Magnetic moments of Eu2PdGa10 (I4/mmm)

The starting structure is that of Ce2NiGa10 (I4/mmm), with Ce replaced by Eu, and Ni replaced by Pd.

VASP relaxed the atoms and the lattice in PBE+U, with PBE PAW potentials (Ga_d, Pd, Eu), a 520 eV cutoff, Gaussian smearing of 0.1 eV, U = 6 eV on Eu f and 4×4×4 k-points along the computed cell's own vectors. The spins are collinear and spin–orbit coupling is left out, so no moment has an orbital part. An atom's moment is the part within a sphere round it, so the atoms' moments needn't add up to the cell's. In a test, a search of spin orders like the one below ended with antiparallel spins for three in four known antiferromagnets, and with parallel ones for seven in eight ferromagnets.

Computing times, on virtual CPUs of a shared Intel Xeon server
Method | k-points | Work | Runs | Total CPU time
PBE+U (VASP) | 4×4×4 | 1 cell of 26 atoms, relaxed | 10 | 38 h
A total includes any relaxation, mostly from another method's geometry, and further runs for band edges, spin states, other properties or references, whose cells and meshes can differ.

The PBE+U formation energy is against the pure elements, each relaxed by the same method, and has no fitted corrections. In a test on known compounds, such values lay typically 0.05 eV per atom from measured enthalpies, and over 0.18 in one case of ten. It doesn't show whether the crystal is stable against other compounds.

The crystal is tetragonal (I4/mmm). Its 26-atom cell in JSON:
{"lattice_angstrom": [[4.4249, 4.4249, 0.0], [-4.4249, 4.4249, 0.0], [2.2125, -2.2125, 13.6068]], "species": ["Ga", "Ga", "Ga", "Ga", "Ga", "Ga", "Ga", "Ga", "Ga", "Ga", "Ga", "Ga", "Ga", "Ga", "Ga", "Ga", "Ga", "Ga", "Ga", "Ga", "Pd", "Pd", "Eu", "Eu", "Eu", "Eu"], "fractional": [[0.5, 0.3034, 0.6069], [0.75, 0.5, 0.5], [0.25, 0.5, 0.5], [0.75, 0.6992, 0.8984], [0.25, 0.6992, 0.8984], [0.25, 0.3008, 0.1016], [0.75, 0.3008, 0.1016], [0.5, 0.6048, 0.2095], [0.5, 0.3952, 0.7905], [0.5, 0.6966, 0.3931], [0.0, 0.8034, 0.6069], [0.25, 0.0, 0.5], [0.75, 0.0, 0.5], [0.25, 0.1992, 0.8984], [0.75, 0.1992, 0.8984], [0.75, 0.8008, 0.1016], [0.25, 0.8008, 0.1016], [0.0, 0.1048, 0.2095], [0.0, 0.8952, 0.7905], [0.0, 0.1966, 0.3931], [0.5, 0.0, 0.0], [0.0, 0.5, 0.0], [0.5, 0.1468, 0.2937], [0.5, 0.8532, 0.7063], [0.0, 0.6468, 0.2937], [0.0, 0.3532, 0.7063]]}

Spin moments in μB, in the same order of atoms:
PBE+U: 0.00 0.00 0.00 0.00 0.00 0.00 0.00 0.00 0.00 0.00 0.00 0.00 0.00 0.00 0.00 0.00 0.00 0.00 0.00 0.00 0.00 0.00 6.73 −6.73 −6.73 6.73

Property | Method and value
Net spin moment of the 26-atom cell | PBE+U gives 0.00 μB
Formation energy | PBE+U gives −0.442 eV/atom
Volume | PBE+U gives 20.49 Å³ per atom

In PBE+U the state given has antiparallel spins that cancel, and no gap or one of under 0.1 eV. Its spins started with sizes of 7 μB on Eu. The cell was doubled to hold this order. The crystal was first relaxed from a start with parallel spins, and two other patterns of signs were then tried at that geometry. The lower lay 2 meV per atom of Eu below the first state, so it was relaxed in its turn and is the one given. The first had parallel spins, with a net moment of 28.20 μB for this cell. So small a difference leaves the true order open. The relaxation kept the symmetry of the atoms and their starting spins. Any distortions of under 0.02 Å were then averaged out.